Relaxed structures from a DFT study of Sb on Al's site in AlP (F-43m)

They can include metastable forms and reference structures, such as a clean host or a free molecule. Learned potentials proposed many of the starting structures, and made any amorphous part.

A periodic cell (Al26P27Sb, charge +1, net moment 1 μB), relaxed in HSE06:
54
Lattice="-8.2175 0 8.2175 0 8.2175 8.2175 -8.2175 8.2175 0" pbc="T T T"
Al -2.752 2.748 0.045
Al -5.434 5.44 0.014
Sb -8.174 8.138 0.044
Al -5.478 2.748 2.738
Al -2.74 5.47 2.745
Al -2.795 0.023 2.803
Al -0.026 2.765 2.781
Al -8.202 5.44 2.783
Al -5.441 8.178 2.777
P -4.104 4.107 4.113
P -6.85 6.846 4.118
P -9.586 9.586 4.123
Al -5.415 0.024 5.423
Al -0.008 5.437 5.443
Al -8.171 2.748 5.465
Al -10.943 5.469 5.491
Al -5.472 5.47 5.478
Al -8.217 8.214 5.492
Al -2.749 8.165 5.468
Al -5.474 10.937 5.495
Al -10.949 10.961 5.487
P -12.312 9.587 6.849
P -6.841 4.112 6.856
P -9.581 6.842 6.854
P -4.112 6.84 6.86
P -6.845 9.582 6.857
P -9.578 12.334 6.858
Al -5.436 2.766 8.192
Al -2.776 5.436 8.212
Al -8.21 5.48 8.224
Al -10.943 8.214 8.218
Al -5.482 8.21 8.227
Al -8.214 10.948 8.221
P -9.579 4.112 9.594
P -12.317 6.846 9.584
P -6.84 6.84 9.594
P -9.579 9.581 9.59
P -4.117 9.585 9.596
P -12.322 12.31 9.608
P -6.851 12.336 9.583
P -14.972 9.688 9.68
P -9.746 14.964 9.743
Al -8.208 8.21 10.953
Al -10.941 10.938 10.961
Al -13.693 13.688 10.96
P -9.575 6.84 12.322
P -12.309 9.58 12.343
P -6.838 9.585 12.317
P -15.046 12.31 12.332
P -9.584 12.304 12.346
P -12.319 15.035 12.334
P -14.911 14.966 14.908
P -9.624 9.631 15.027
P -12.306 12.304 15.067

A periodic cell (Al26P27Sb), relaxed in HSE06:
54
Lattice="-8.2175 0 8.2175 0 8.2175 8.2175 -8.2175 8.2175 0" pbc="T T T"
Al -2.679 2.666 0.041
Sb -7.94 7.916 0.277
Al -0.025 2.784 2.779
P -4.131 4.139 4.086
P -6.883 6.877 4.08
P -9.617 9.607 4.108
Al -5.507 5.501 5.449
Al -8.177 2.667 5.538
Al -2.746 2.78 5.469
Al -8.24 8.233 5.474
Al -2.677 8.162 5.541
Al -5.452 10.928 5.499
P -6.843 4.123 6.843
P -9.591 6.85 6.843
P -12.323 9.61 6.818
P -9.594 12.372 6.842
P -4.133 6.838 6.851
P -6.861 9.588 6.852
Al -5.436 2.787 8.19
Al -2.808 5.445 8.229
Al -8.22 5.48 8.215
Al -10.959 8.234 8.196
Al -5.493 8.213 8.223
Al -8.234 10.973 8.202
P -6.889 12.394 9.545
P -9.591 4.122 9.592
P -6.845 6.834 9.591
P -12.353 6.877 9.553
P -9.583 9.589 9.576
P -4.147 9.607 9.592
P -12.317 12.291 9.614
P -14.925 9.801 9.721
P -9.874 14.952 9.783
Al -10.984 5.5 10.929
Al -8.212 8.213 10.944
Al -5.517 11.015 10.917
Al -13.658 8.239 10.993
Al -2.843 8.249 11.02
Al -10.937 10.931 10.983
Al -13.695 13.672 10.961
Al -8.278 13.677 10.991
P -9.583 6.838 12.304
P -6.843 9.608 12.288
P -15.04 12.29 12.339
P -12.324 15.022 12.331
P -12.258 9.556 12.395
P -9.564 12.256 12.393
Al -8.206 5.447 13.632
Al -5.415 8.253 13.595
Al -10.947 13.663 13.706
P -14.868 14.957 14.785
P -12.259 12.255 15.088
P -9.457 9.447 15.195
Al -13.659 13.675 16.375

A periodic cell (Al26P27Sb, charge -1, net moment 1 μB), relaxed in HSE06:
54
Lattice="-8.2175 0 8.2175 0 8.2175 8.2175 -8.2175 8.2175 0" pbc="T T T"
Sb -7.851 7.677 0.358
Al -0.029 2.76 2.736
Al -5.472 8.215 2.745
Al -2.842 0.055 2.797
P -4.121 4.142 4.096
P -6.872 6.868 4.108
P -9.608 9.612 4.118
Al -5.418 0.057 5.377
Al -2.732 2.79 5.483
Al -5.495 5.504 5.476
Al -8.233 8.228 5.484
P -6.859 4.118 6.83
P -9.598 6.841 6.837
P -4.11 6.867 6.844
P -12.314 9.615 6.829
P -6.85 9.598 6.846
P -9.577 12.385 6.861
Al -5.479 2.762 8.189
Al -8.221 5.476 8.214
Al -2.804 5.468 8.24
Al -10.951 8.227 8.203
Al -5.479 8.226 8.225
Al -8.22 10.969 8.214
P -9.605 4.118 9.576
P -6.85 6.849 9.586
P -12.326 6.865 9.564
P -9.588 9.598 9.584
P -4.128 9.634 9.575
P -12.341 12.287 9.592
P -6.873 12.376 9.561
P -14.978 9.717 9.672
P -9.892 14.925 9.85
Al -10.957 5.504 10.943
Al -5.509 10.997 10.929
Al -8.211 8.226 10.957
Al -10.956 10.944 10.986
Al -13.701 13.676 10.954
Al -8.253 13.691 10.984
P -9.591 6.868 12.329
P -6.863 9.633 12.311
P -15.063 12.285 12.313
P -12.335 15.042 12.318
P -12.295 9.545 12.357
P -9.565 12.276 12.366
Al -8.197 5.466 13.633
Al -13.666 10.944 13.697
Al -10.964 13.658 13.688
Al -10.882 8.253 13.773
Al -8.258 10.895 13.77
P -14.798 14.921 14.758
P -12.284 12.276 15.088
P -9.462 9.487 15.195
Al -10.885 10.894 16.396
Al -13.666 13.69 16.398

A periodic cell (Al26P27Sb, charge -2), relaxed in HSE06:
54
Lattice="-8.2175 0 8.2175 0 8.2175 8.2175 -8.2175 8.2175 0" pbc="T T T"
Al -2.684 2.707 0.024
Al -5.518 2.822 2.701
Al -2.823 0.096 2.845
P -4.115 4.143 4.103
P -6.866 6.882 4.078
P -9.572 9.654 4.109
Al -5.374 0.096 5.4
Al -8.194 2.704 5.537
Al -5.504 5.514 5.467
Al -8.234 8.238 5.465
Al -2.715 8.198 5.505
Al -10.939 10.987 5.494
P -6.832 4.125 6.849
P -9.586 6.857 6.848
P -6.852 9.598 6.849
P -4.135 6.859 6.852
P -12.322 9.654 6.861
P -9.584 12.357 6.853
Sb -8.492 15.664 7.96
Al -8.214 5.474 8.221
Al -2.752 5.504 8.22
Al -10.969 8.238 8.2
Al -5.487 8.224 8.227
Al -8.235 10.967 8.203
Al -13.755 10.942 8.293
P -15.158 9.568 9.485
P -6.896 12.419 9.538
P -9.586 4.124 9.604
P -6.837 6.842 9.601
P -12.355 6.882 9.57
P -9.588 9.598 9.586
P -4.142 9.634 9.598
P -12.339 12.306 9.568
P -9.98 14.894 9.949
Al -10.968 5.514 10.934
Al -13.772 8.296 10.879
Al -16.355 10.939 10.892
Al -8.208 8.226 10.951
Al -10.981 10.956 10.966
Al -13.675 13.667 10.979
Al -8.28 13.706 11.003
P -9.584 6.861 12.301
P -12.33 9.551 12.326
P -6.836 9.633 12.295
P -15.085 12.303 12.317
P -12.311 15.064 12.344
P -9.573 12.261 12.378
Al -8.216 5.503 13.685
Al -13.688 10.954 13.675
Al -10.953 13.676 13.698
P -14.717 14.907 14.683
P -9.564 9.551 15.093
P -12.277 12.265 15.079
Al -13.652 13.709 16.37

A periodic cell (Al26P27Sb, charge +2), relaxed in DD-RSH-CAM:
54
Lattice="-8.2175 0 8.2175 0 8.2175 8.2175 -8.2175 8.2175 0" pbc="T T T"
Al -2.79 2.788 0.041
Al -5.446 5.441 0.059
Al -5.468 2.728 2.744
Al -2.741 5.456 2.745
Al -2.771 0.04 2.775
Al -0.043 2.783 2.79
Al -8.157 5.442 2.773
Al -5.43 8.155 2.788
P -4.108 4.098 4.112
P -6.842 6.845 4.127
P -9.579 9.581 4.119
Al -5.446 0.043 5.447
Al -8.174 2.783 5.43
Al -0.056 5.439 5.445
Al -2.789 8.159 5.426
Al -10.949 5.498 5.484
Al -5.47 5.459 5.479
Al -8.213 8.213 5.495
Al -10.959 10.947 5.476
Al -5.494 10.954 5.492
P -4.119 6.849 6.847
P -6.848 9.588 6.85
P -9.587 12.31 6.85
P -6.853 4.113 6.854
P -9.585 6.853 6.851
P -12.317 9.583 6.856
Sb -8.218 0.035 8.212
Al -5.432 2.78 8.177
Al -2.77 5.442 8.166
Al -8.217 5.491 8.217
Al -10.943 8.214 8.222
Al -5.491 8.214 8.216
Al -8.216 10.94 8.219
P -9.581 4.114 9.581
P -12.31 6.845 9.592
P -6.851 6.853 9.585
P -9.587 9.588 9.587
P -4.112 9.581 9.578
P -12.32 12.341 9.599
P -6.845 12.308 9.591
P -9.63 15.011 9.637
P -14.984 9.656 9.675
Al -5.483 5.497 10.949
Al -8.22 8.215 10.943
Al -10.943 10.955 10.94
P -9.59 6.847 12.311
P -12.329 9.618 12.323
P -6.854 9.584 12.317
P -15.05 12.344 12.333
P -9.601 12.343 12.316
P -12.329 15.067 12.328
P -9.677 9.663 14.978
P -12.337 12.346 15.048
P -15.016 15.005 15.016

A periodic cell (Al26P27Sb, charge +1, net moment 1 μB), relaxed in DD-RSH-CAM:
54
Lattice="-8.2175 0 8.2175 0 8.2175 8.2175 -8.2175 8.2175 0" pbc="T T T"
Al -2.752 2.747 0.045
Al -5.435 5.441 0.014
Sb -8.172 8.133 0.046
Al -5.478 2.748 2.738
Al -2.74 5.469 2.745
Al -2.796 0.024 2.804
Al -0.027 2.765 2.781
Al -8.203 5.441 2.782
Al -5.441 8.177 2.776
P -4.104 4.106 4.113
P -6.851 6.846 4.118
P -9.587 9.586 4.123
Al -5.414 0.025 5.422
Al -0.008 5.437 5.443
Al -8.171 2.747 5.465
Al -10.943 5.468 5.491
Al -5.472 5.469 5.478
Al -8.217 8.213 5.492
Al -2.749 8.165 5.469
Al -5.474 10.937 5.495
Al -10.949 10.961 5.487
P -12.312 9.587 6.849
P -6.841 4.113 6.856
P -9.581 6.842 6.854
P -4.112 6.84 6.86
P -6.845 9.582 6.857
P -9.578 12.334 6.858
Al -5.436 2.766 8.192
Al -2.776 5.436 8.212
Al -8.21 5.48 8.224
Al -10.943 8.213 8.218
Al -5.482 8.21 8.227
Al -8.214 10.948 8.221
P -9.579 4.113 9.594
P -12.317 6.846 9.584
P -6.84 6.84 9.595
P -9.579 9.581 9.59
P -4.117 9.585 9.596
P -12.322 12.31 9.608
P -6.851 12.337 9.583
P -14.972 9.689 9.679
P -9.748 14.965 9.745
Al -8.208 8.21 10.953
Al -10.94 10.938 10.961
Al -13.693 13.687 10.96
P -9.575 6.84 12.322
P -12.309 9.58 12.343
P -6.838 9.585 12.317
P -15.046 12.31 12.332
P -9.584 12.304 12.346
P -12.319 15.035 12.334
P -14.909 14.968 14.905
P -9.622 9.629 15.029
P -12.307 12.304 15.068

A periodic cell (Al26P27Sb), relaxed in DD-RSH-CAM:
54
Lattice="-8.2175 0 8.2175 0 8.2175 8.2175 -8.2175 8.2175 0" pbc="T T T"
Al -2.679 2.666 0.041
Sb -7.935 7.911 0.282
Al -0.025 2.784 2.779
P -4.131 4.139 4.086
P -6.883 6.878 4.081
P -9.617 9.607 4.108
Al -5.507 5.501 5.449
Al -8.178 2.667 5.539
Al -2.746 2.779 5.469
Al -8.24 8.233 5.475
Al -2.677 8.162 5.541
Al -5.451 10.928 5.5
P -6.844 4.124 6.842
P -9.592 6.85 6.843
P -12.323 9.609 6.818
P -9.594 12.372 6.842
P -4.133 6.839 6.851
P -6.861 9.589 6.852
Al -5.437 2.787 8.189
Al -2.808 5.445 8.229
Al -8.219 5.48 8.216
Al -10.959 8.233 8.195
Al -5.492 8.212 8.223
Al -8.234 10.972 8.202
P -6.889 12.393 9.545
P -9.591 4.122 9.591
P -6.844 6.834 9.591
P -12.352 6.877 9.552
P -9.583 9.589 9.576
P -4.147 9.608 9.591
P -12.317 12.291 9.614
P -14.926 9.801 9.721
P -9.872 14.955 9.781
Al -10.984 5.5 10.929
Al -8.212 8.213 10.944
Al -5.517 11.015 10.917
Al -13.659 8.236 10.993
Al -2.844 8.249 11.019
Al -10.937 10.931 10.984
Al -13.695 13.671 10.961
Al -8.277 13.678 10.989
P -9.583 6.838 12.304
P -6.843 9.609 12.288
P -15.041 12.29 12.34
P -12.325 15.022 12.331
P -12.259 9.556 12.394
P -9.563 12.258 12.392
Al -8.207 5.447 13.632
Al -5.416 8.253 13.594
Al -10.947 13.662 13.705
P -14.87 14.959 14.786
P -12.26 12.256 15.089
P -9.455 9.444 15.198
Al -13.66 13.676 16.377

A periodic cell (Al26P27Sb, charge -1, net moment 1 μB), relaxed in DD-RSH-CAM:
54
Lattice="-8.2175 0 8.2175 0 8.2175 8.2175 -8.2175 8.2175 0" pbc="T T T"
Sb -7.854 7.676 0.354
Al -0.03 2.76 2.736
Al -5.472 8.213 2.744
Al -2.843 0.057 2.797
P -4.122 4.141 4.096
P -6.872 6.868 4.108
P -9.607 9.612 4.117
Al -5.417 0.058 5.376
Al -2.732 2.789 5.484
Al -5.494 5.504 5.476
Al -8.233 8.228 5.484
P -6.859 4.118 6.83
P -9.599 6.841 6.836
P -4.109 6.868 6.844
P -12.314 9.615 6.829
P -6.849 9.598 6.846
P -9.577 12.385 6.861
Al -5.48 2.763 8.188
Al -8.221 5.475 8.214
Al -2.803 5.468 8.24
Al -10.95 8.227 8.203
Al -5.479 8.226 8.225
Al -8.219 10.967 8.215
P -9.605 4.118 9.576
P -6.85 6.849 9.586
P -12.326 6.866 9.564
P -9.589 9.598 9.585
P -4.128 9.635 9.574
P -12.34 12.288 9.591
P -6.873 12.376 9.56
P -14.981 9.715 9.67
P -9.89 14.928 9.849
Al -10.957 5.504 10.943
Al -5.51 10.996 10.928
Al -8.211 8.226 10.957
Al -10.956 10.944 10.986
Al -13.701 13.676 10.954
Al -8.252 13.692 10.983
P -9.59 6.869 12.329
P -6.864 9.634 12.311
P -15.063 12.285 12.314
P -12.335 15.042 12.318
P -12.295 9.545 12.356
P -9.563 12.276 12.365
Al -8.197 5.467 13.634
Al -13.665 10.944 13.697
Al -10.964 13.657 13.688
Al -10.881 8.252 13.774
Al -8.258 10.894 13.771
P -14.798 14.925 14.759
P -12.285 12.276 15.089
P -9.458 9.483 15.2
Al -10.884 10.894 16.397
Al -13.666 13.69 16.399

A periodic cell (Al26P27Sb, charge -2), relaxed in DD-RSH-CAM:
54
Lattice="-8.2175 0 8.2175 0 8.2175 8.2175 -8.2175 8.2175 0" pbc="T T T"
Al -2.685 2.708 0.023
Al -5.518 2.821 2.7
Al -2.825 0.098 2.847
P -4.115 4.143 4.103
P -6.867 6.882 4.079
P -9.572 9.655 4.109
Al -5.372 0.098 5.397
Al -8.194 2.704 5.537
Al -5.503 5.513 5.467
Al -8.234 8.238 5.466
Al -2.716 8.197 5.504
Al -10.938 10.989 5.496
P -6.833 4.125 6.848
P -9.585 6.857 6.848
P -6.852 9.598 6.849
P -4.135 6.859 6.852
P -12.321 9.655 6.861
P -9.583 12.362 6.854
Sb -8.479 15.668 7.972
Al -8.214 5.473 8.221
Al -2.754 5.504 8.222
Al -10.968 8.238 8.2
Al -5.487 8.224 8.227
Al -8.234 10.967 8.203
Al -13.757 10.941 8.291
P -15.162 9.56 9.48
P -6.896 12.419 9.537
P -9.586 4.123 9.604
P -6.837 6.842 9.601
P -12.354 6.881 9.568
P -9.589 9.598 9.586
P -4.142 9.634 9.597
P -12.34 12.304 9.567
P -9.98 14.899 9.949
Al -10.968 5.513 10.934
Al -13.772 8.291 10.879
Al -16.357 10.938 10.891
Al -8.208 8.226 10.951
Al -10.98 10.956 10.966
Al -13.676 13.666 10.979
Al -8.279 13.706 11.001
P -9.584 6.861 12.301
P -12.331 9.551 12.324
P -6.837 9.634 12.296
P -15.085 12.301 12.316
P -12.311 15.064 12.344
P -9.573 12.261 12.377
Al -8.214 5.503 13.682
Al -13.688 10.954 13.675
Al -10.952 13.675 13.699
P -14.718 14.911 14.682
P -9.563 9.548 15.094
P -12.278 12.265 15.079
Al -13.653 13.71 16.371

A periodic cell (Al26P27Sb, charge +1, atomic moments summing to 0.5 μB), relaxed in r2SCAN:
54
Lattice="-8.2175 0 8.2175 0 8.2175 8.2175 -8.2175 8.2175 0" pbc="T T T"
Al -2.757 2.77 0.027
Al -5.479 2.767 2.727
Al -2.788 0.043 2.784
Al -0.027 2.779 2.764
Al -8.194 5.457 2.773
Al -5.437 8.194 2.763
P -4.102 4.128 4.1
P -6.843 6.866 4.105
P -9.586 9.605 4.114
Al -5.418 0.036 5.414
Al -8.173 2.773 5.442
Al -2.758 8.186 5.443
Al -2.73 2.764 5.477
Al -10.941 5.489 5.477
Al -5.473 5.484 5.468
Al -8.211 8.232 5.477
P -6.844 4.129 6.843
P -9.578 6.865 6.838
P -4.112 6.862 6.84
P -12.31 9.603 6.836
P -6.842 9.601 6.84
P -9.573 12.351 6.849
Al -5.436 2.782 8.177
Al -13.648 5.455 8.22
Al -8.21 5.501 8.21
Al -2.777 5.457 8.193
Al -10.941 8.23 8.205
Al -5.479 8.231 8.209
Al -8.21 10.96 8.208
Sb -8.192 16.392 8.229
P -9.578 4.13 9.576
P -12.315 6.864 9.571
P -6.839 6.864 9.576
P -9.576 9.597 9.574
P -4.118 9.607 9.583
P -12.319 12.329 9.592
P -6.852 12.353 9.567
P -14.968 9.703 9.669
P -9.742 14.972 9.733
Al -10.954 5.486 10.947
Al -5.479 5.489 10.942
Al -8.207 8.229 10.938
Al -10.94 10.951 10.942
P -9.577 6.861 12.307
P -12.313 9.605 12.323
P -6.837 9.602 12.304
P -15.049 12.327 12.315
P -9.588 12.324 12.324
P -12.317 15.055 12.316
Al -8.228 5.455 13.644
Al -13.693 10.955 13.695
P -14.907 14.969 14.894
P -9.646 9.67 14.988
P -12.309 12.323 15.048
